Relaxed structures: InGaTe2

Biaxial strain was applied to InGaTe2 in the (100) plane. Positive strain is tensile. Indices refer to the conventional cell of the ordered crystal (I222). On the tetragonal axes of the simpler crystal in which Ga and In aren't told apart, (100) is of the type {001}. The atoms and the rest of the lattice relaxed, so that the only stress is the imposed one.

InGaTe2 (I222), unstable to distortion according to a learned potential, relaxed in WC (SIESTA):
{"group": "I222", "cell": {"a": 6.901, "b": 8.219, "c": 8.259}, "sites": [["Ga", "2a", 0, 0, 0], ["Ga", "2d", 0, 0.5, 0], ["In", "2b", 0, 0.5, 0.5], ["In", "2c", 0, 0, 0.5], ["Te", "8k", 0.2329, 0.3132, 0.1838]]}

InGaTe2 (I222), -1% biaxial strain in the (100) plane, relaxed in PBE (GPAW):
{"group": "I222", "cell": {"a": 7.014, "b": 8.288, "c": 8.374}, "sites": [["Ga", "2a", 0, 0, 0], ["Ga", "2d", 0, 0.5, 0], ["In", "2b", 0, 0.5, 0.5], ["In", "2c", 0, 0, 0.5], ["Te", "8k", 0.233, 0.3166, 0.1794]]}

InGaTe2 (I222), -1% biaxial strain in the (100) plane, relaxed in WC (SIESTA):
{"group": "I222", "cell": {"a": 6.942, "b": 8.137, "c": 8.176}, "sites": [["Ga", "2a", 0, 0, 0], ["Ga", "2d", 0, 0.5, 0], ["In", "2b", 0, 0.5, 0.5], ["In", "2c", 0, 0, 0.5], ["Te", "8k", 0.2329, 0.3117, 0.1846]]}

InGaTe2 (I222), +1% biaxial strain in the (100) plane, relaxed in PBE (GPAW):
{"group": "I222", "cell": {"a": 6.955, "b": 8.456, "c": 8.543}, "sites": [["Ga", "2a", 0, 0, 0], ["Ga", "2d", 0, 0.5, 0], ["In", "2b", 0, 0.5, 0.5], ["In", "2c", 0, 0, 0.5], ["Te", "8k", 0.2327, 0.3193, 0.1769]]}

InGaTe2 (I222), +1% biaxial strain in the (100) plane, relaxed in WC (SIESTA):
{"group": "I222", "cell": {"a": 6.86, "b": 8.301, "c": 8.342}, "sites": [["Ga", "2a", 0, 0, 0], ["Ga", "2d", 0, 0.5, 0], ["In", "2b", 0, 0.5, 0.5], ["In", "2c", 0, 0, 0.5], ["Te", "8k", 0.2328, 0.3143, 0.1826]]}

InGaTe2 (I222), +2% biaxial strain in the (100) plane, relaxed in PBE (GPAW):
{"group": "I222", "cell": {"a": 6.924, "b": 8.54, "c": 8.628}, "sites": [["Ga", "2a", 0, 0, 0], ["Ga", "2d", 0, 0.5, 0], ["In", "2b", 0, 0.5, 0.5], ["In", "2c", 0, 0, 0.5], ["Te", "8k", 0.2326, 0.3206, 0.1757]]}

InGaTe2 (I222), +2% biaxial strain in the (100) plane, relaxed in WC (SIESTA):
{"group": "I222", "cell": {"a": 6.826, "b": 8.384, "c": 8.424}, "sites": [["Ga", "2a", 0, 0, 0], ["Ga", "2d", 0, 0.5, 0], ["In", "2b", 0, 0.5, 0.5], ["In", "2c", 0, 0, 0.5], ["Te", "8k", 0.2326, 0.3156, 0.1815]]}

InGaTe2 (I222), +2% biaxial strain in the (100) plane, other dimensions held, relaxed in PBE (GPAW):
{"group": "I222", "cell": {"a": 6.985, "b": 8.54, "c": 8.628}, "sites": [["Ga", "2a", 0, 0, 0], ["Ga", "2d", 0, 0.5, 0], ["In", "2b", 0, 0.5, 0.5], ["In", "2c", 0, 0, 0.5], ["Te", "8k", 0.2327, 0.3212, 0.175]]}

InGaTe2 (I222), +2% biaxial strain in the (100) plane, other dimensions held, relaxed in WC (SIESTA):
{"group": "I222", "cell": {"a": 6.901, "b": 8.384, "c": 8.424}, "sites": [["Ga", "2a", 0, 0, 0], ["Ga", "2d", 0, 0.5, 0], ["In", "2b", 0, 0.5, 0.5], ["In", "2c", 0, 0, 0.5], ["Te", "8k", 0.2327, 0.3164, 0.1808]]}
